Relaxed structures: ZrO2

Biaxial strain was applied to ZrO2 in the (001) plane. Positive strain is tensile. The atoms and the rest of the lattice relaxed, so that the only stress is the imposed one.

ZrO2 (P42/mnm), relaxed in MS-PBEl (VASP):
{"group": "P4_2/mnm", "cell": {"a": 4.897, "c": 3.265}, "sites": [["O", "4f", 0.1941, 0.8059, 0.5], ["Zr", "2a", 0, 0, 0]]}

ZrO2 (P42/mnm), +1% biaxial strain in the (001) plane, relaxed in r2SCAN (VASP):
{"group": "P4_2/mnm", "cell": {"a": 4.919, "c": 3.24}, "sites": [["O", "4f", 0.1944, 0.8056, 0.5], ["Zr", "2a", 0, 0, 0]]}

ZrO2 (P42/mnm), +1% biaxial strain in the (001) plane, relaxed in MS-PBEl (VASP):
{"group": "P4_2/mnm", "cell": {"a": 4.946, "c": 3.245}, "sites": [["O", "4f", 0.1941, 0.8059, 0.5], ["Zr", "2a", 0, 0, 0]]}

ZrO2 (P42/mnm), +2% biaxial strain in the (001) plane, relaxed in r2SCAN (VASP):
{"group": "P4_2/mnm", "cell": {"a": 4.967, "c": 3.221}, "sites": [["O", "4f", 0.1944, 0.8056, 0.5], ["Zr", "2a", 0, 0, 0]]}

ZrO2 (P42/mnm), +2% biaxial strain in the (001) plane, relaxed in PBEsol (VASP):
{"group": "P4_2/mnm", "cell": {"a": 4.951, "c": 3.204}, "sites": [["O", "4f", 0.1945, 0.8055, 0.5], ["Zr", "2a", 0, 0, 0]]}

ZrO2 (P42/mnm), +2% biaxial strain in the (001) plane, relaxed in MS-PBEl (VASP):
{"group": "P4_2/mnm", "cell": {"a": 4.995, "c": 3.227}, "sites": [["O", "4f", 0.1939, 0.8061, 0.5], ["Zr", "2a", 0, 0, 0]]}

ZrO2 (P42/mnm), +3% biaxial strain in the (001) plane, relaxed in r2SCAN (VASP):
{"group": "P4_2/mnm", "cell": {"a": 5.016, "c": 3.204}, "sites": [["O", "4f", 0.1941, 0.8059, 0.5], ["Zr", "2a", 0, 0, 0]]}

ZrO2 (P42/mnm), +3% biaxial strain in the (001) plane, relaxed in PBEsol (VASP):
{"group": "P4_2/mnm", "cell": {"a": 4.999, "c": 3.187}, "sites": [["O", "4f", 0.1943, 0.8057, 0.5], ["Zr", "2a", 0, 0, 0]]}

ZrO2 (P42/mnm), +3% biaxial strain in the (001) plane, relaxed in MS-PBEl (VASP):
{"group": "P4_2/mnm", "cell": {"a": 5.044, "c": 3.21}, "sites": [["O", "4f", 0.1935, 0.8065, 0.5], ["Zr", "2a", 0, 0, 0]]}

ZrO2 (P42/mnm), +3% biaxial strain in the (001) plane, other dimensions held, relaxed in r2SCAN (VASP):
{"group": "P4_2/mnm", "cell": {"a": 5.016, "c": 3.26}, "sites": [["O", "4f", 0.1931, 0.8069, 0.5], ["Zr", "2a", 0, 0, 0]]}

ZrO2 (P42/mnm), +3% biaxial strain in the (001) plane, other dimensions held, relaxed in PBEsol (VASP):
{"group": "P4_2/mnm", "cell": {"a": 4.999, "c": 3.243}, "sites": [["O", "4f", 0.1932, 0.8068, 0.5], ["Zr", "2a", 0, 0, 0]]}

ZrO2 (P42/mnm), +3% biaxial strain in the (001) plane, other dimensions held, relaxed in MS-PBEl (VASP):
{"group": "P4_2/mnm", "cell": {"a": 5.044, "c": 3.265}, "sites": [["O", "4f", 0.1925, 0.8075, 0.5], ["Zr", "2a", 0, 0, 0]]}
